Relaxed structures: YAgSSe

In YAgSSe, every Ag atom was replaced by Li, Na, Cu or Au. Each began in the structure of YAgSSe, and the atoms and the lattice relaxed within its symmetry.

YAgSSe (Cmm2), relaxed in HSE06 (our DFT code):
{"group": "Cmm2", "cell": {"a": 9.181, "b": 9.696, "c": 4.173}, "sites": [["Ag", "4c", 0.25, 0.25, 0.9963], ["S", "4d", 0.1987, 0.5, 0.7719], ["Se", "4e", 0, 0.2027, 0.3111], ["Y", "2a", 0, 0, 0.815], ["Y", "2b", 0, 0.5, 0.2659]]}

YAgSSe (Cmm2), relaxed in BEEF-vdW (VASP):
{"group": "Cmm2", "cell": {"a": 9.245, "b": 9.811, "c": 4.193}, "sites": [["Ag", "4c", 0.25, 0.25, 0.9927], ["S", "4d", 0.1987, 0.5, 0.7673], ["Se", "4e", 0, 0.203, 0.3182], ["Y", "2a", 0, 0, 0.8231], ["Y", "2b", 0, 0.5, 0.26]]}

YAgSSe (Cmm2), relaxed in r2SCAN+SOC (our DFT code):
{"group": "Cmm2", "cell": {"a": 9.184, "b": 9.68, "c": 4.173}, "sites": [["Ag", "4c", 0.25, 0.25, 0.9953], ["S", "4d", 0.1991, 0.5, 0.7716], ["Se", "4e", 0, 0.2031, 0.3122], ["Y", "2a", 0, 0, 0.8157], ["Y", "2b", 0, 0.5, 0.2654]]}

YLiSSe (Cmm2), relaxed in PBEsol (our DFT code):
{"group": "Cmm2", "cell": {"a": 9.024, "b": 9.676, "c": 4.009}, "sites": [["Li", "4c", 0.25, 0.25, 0.9558], ["S", "4d", 0.2019, 0.5, 0.82], ["Se", "4e", 0, 0.2067, 0.2897], ["Y", "2a", 0, 0, 0.787], ["Y", "2b", 0, 0.5, 0.3213]]}

YLiSSe (Cmm2), relaxed in r2SCAN (our DFT code):
{"group": "Cmm2", "cell": {"a": 9.122, "b": 9.728, "c": 4.076}, "sites": [["Li", "4c", 0.25, 0.25, 0.9697], ["S", "4d", 0.2016, 0.5, 0.8182], ["Se", "4e", 0, 0.2058, 0.282], ["Y", "2a", 0, 0, 0.7787], ["Y", "2b", 0, 0.5, 0.3206]]}

YLiSSe (Cmm2), relaxed in r2SCAN+SOC (our DFT code):
{"group": "Cmm2", "cell": {"a": 9.122, "b": 9.727, "c": 4.075}, "sites": [["Li", "4c", 0.25, 0.25, 0.9697], ["S", "4d", 0.2016, 0.5, 0.8182], ["Se", "4e", 0, 0.2058, 0.2821], ["Y", "2a", 0, 0, 0.7788], ["Y", "2b", 0, 0.5, 0.3206]]}

YNaSSe (Cmmm), relaxed in PBEsol (our DFT code):
{"group": "Cmmm", "cell": {"a": 9.134, "b": 10.351, "c": 3.949}, "sites": [["Na", "4f", 0.25, 0.25, 0.5], ["S", "4h", 0.1991, 0.5, 0.5], ["Se", "4i", 0, 0.203, 0], ["Y", "2b", 0, 0.5, 0], ["Y", "2d", 0, 0, 0.5]]}

YNaSSe (Cmmm), relaxed in r2SCAN+SOC (our DFT code):
{"group": "Cmmm", "cell": {"a": 9.198, "b": 10.426, "c": 3.998}, "sites": [["Na", "4f", 0.25, 0.25, 0.5], ["S", "4h", 0.1987, 0.5, 0.5], ["Se", "4i", 0, 0.2026, 0], ["Y", "2b", 0, 0.5, 0], ["Y", "2d", 0, 0, 0.5]]}

YCuSSe (Cmm2), unstable to distortion according to a learned potential, relaxed in PBEsol (our DFT code):
{"group": "Cmm2", "cell": {"a": 8.693, "b": 9.1, "c": 4.267}, "sites": [["Cu", "4c", 0.25, 0.25, 0.0105], ["S", "4d", 0.1973, 0.5, 0.7981], ["Se", "4e", 0, 0.2007, 0.2744], ["Y", "2a", 0, 0, 0.7814], ["Y", "2b", 0, 0.5, 0.2919]]}

YCuSSe (Cmm2), unstable to distortion according to a learned potential, relaxed in r2SCAN (our DFT code):
{"group": "Cmm2", "cell": {"a": 8.834, "b": 9.262, "c": 4.277}, "sites": [["Cu", "4c", 0.25, 0.25, 0.0123], ["S", "4d", 0.1984, 0.5, 0.8031], ["Se", "4e", 0, 0.2018, 0.2677], ["Y", "2a", 0, 0, 0.7728], ["Y", "2b", 0, 0.5, 0.3005]]}

YCuSSe (Cmm2), unstable to distortion according to a learned potential, relaxed in r2SCAN+SOC (our DFT code):
{"group": "Cmm2", "cell": {"a": 8.834, "b": 9.261, "c": 4.277}, "sites": [["Cu", "4c", 0.25, 0.25, 0.0122], ["S", "4d", 0.1984, 0.5, 0.803], ["Se", "4e", 0, 0.2018, 0.2678], ["Y", "2a", 0, 0, 0.7729], ["Y", "2b", 0, 0.5, 0.3004]]}

YAuSSe (Cmm2), relaxed in PBEsol (our DFT code):
{"group": "Cmm2", "cell": {"a": 8.813, "b": 9.136, "c": 4.34}, "sites": [["Au", "4c", 0.25, 0.25, 0.0125], ["S", "4d", 0.1996, 0.5, 0.7434], ["Se", "4e", 0, 0.203, 0.333], ["Y", "2a", 0, 0, 0.8476], ["Y", "2b", 0, 0.5, 0.214]]}

YAuSSe (Cmm2), relaxed in r2SCAN (our DFT code):
{"group": "Cmm2", "cell": {"a": 8.981, "b": 9.383, "c": 4.339}, "sites": [["Au", "4c", 0.25, 0.25, 0.0167], ["S", "4d", 0.1986, 0.5, 0.7528], ["Se", "4e", 0, 0.2018, 0.3184], ["Y", "2a", 0, 0, 0.8318], ["Y", "2b", 0, 0.5, 0.2319]]}

YAuSSe (Cmm2), relaxed in BEEF-vdW (VASP):
{"group": "Cmm2", "cell": {"a": 9.059, "b": 9.526, "c": 4.347}, "sites": [["Au", "4c", 0.25, 0.25, 0.0147], ["S", "4d", 0.199, 0.5, 0.747], ["Se", "4e", 0, 0.2027, 0.3256], ["Y", "2a", 0, 0, 0.8409], ["Y", "2b", 0, 0.5, 0.2239]]}

YAuSSe (Cmm2), relaxed in r2SCAN+SOC (our DFT code):
{"group": "Cmm2", "cell": {"a": 8.95, "b": 9.335, "c": 4.361}, "sites": [["Au", "4c", 0.25, 0.25, 0.017], ["S", "4d", 0.1984, 0.5, 0.7526], ["Se", "4e", 0, 0.2015, 0.3186], ["Y", "2a", 0, 0, 0.8326], ["Y", "2b", 0, 0.5, 0.2303]]}

YNaSSe (Cmm2), held on the lattice of YAgSSe, relaxed in HSE06 (our DFT code):
{"group": "Cmm2", "cell": {"a": 9.18, "b": 9.696, "c": 4.173}, "sites": [["Na", "4c", 0.25, 0.25, 0.9239], ["S", "4d", 0.1953, 0.5, 0.8057], ["Se", "4e", 0, 0.2015, 0.3254], ["Y", "2a", 0, 0, 0.8146], ["Y", "2b", 0, 0.5, 0.3147]]}

YNaSSe (Cmm2), held on the lattice of YAgSSe, relaxed in PBEsol (our DFT code):
{"group": "Cmm2", "cell": {"a": 9.003, "b": 9.466, "c": 4.162}, "sites": [["Na", "4c", 0.25, 0.25, 0.9384], ["S", "4d", 0.1953, 0.5, 0.7915], ["Se", "4e", 0, 0.2014, 0.3299], ["Y", "2a", 0, 0, 0.8177], ["Y", "2b", 0, 0.5, 0.3021]]}

YNaSSe (Cmm2), held on the lattice of YAgSSe, relaxed in r2SCAN (our DFT code):
{"group": "Cmm2", "cell": {"a": 9.186, "b": 9.683, "c": 4.172}, "sites": [["Na", "4c", 0.25, 0.25, 0.9258], ["S", "4d", 0.1958, 0.5, 0.8047], ["Se", "4e", 0, 0.2019, 0.3252], ["Y", "2a", 0, 0, 0.8136], ["Y", "2b", 0, 0.5, 0.3143]]}

YNaSSe (Cmm2), held on the lattice of YAgSSe, relaxed in r2SCAN+SOC (our DFT code):
{"group": "Cmm2", "cell": {"a": 9.184, "b": 9.68, "c": 4.173}, "sites": [["Na", "4c", 0.25, 0.25, 0.926], ["S", "4d", 0.1958, 0.5, 0.8046], ["Se", "4e", 0, 0.2019, 0.3252], ["Y", "2a", 0, 0, 0.8135], ["Y", "2b", 0, 0.5, 0.3142]]}
